Relaxed structures: SnSSe

In SnSSe, every Sn atom was replaced by Zr or Hf. Each began in the structure of SnSSe, and the atoms and the lattice relaxed within its symmetry.

ZrSSe (P3m1), held on the lattice of SnSSe, relaxed in PBE+D3(BJ) (GPAW):
{"group": "P3m1", "cell": {"a": 3.748, "c": 5.899}, "sites": [["S", "1b", "1/3", "2/3", 0.7532], ["Se", "1c", "2/3", "1/3", 0.2609], ["Zr", "1a", 0, 0, 0.9859]]}
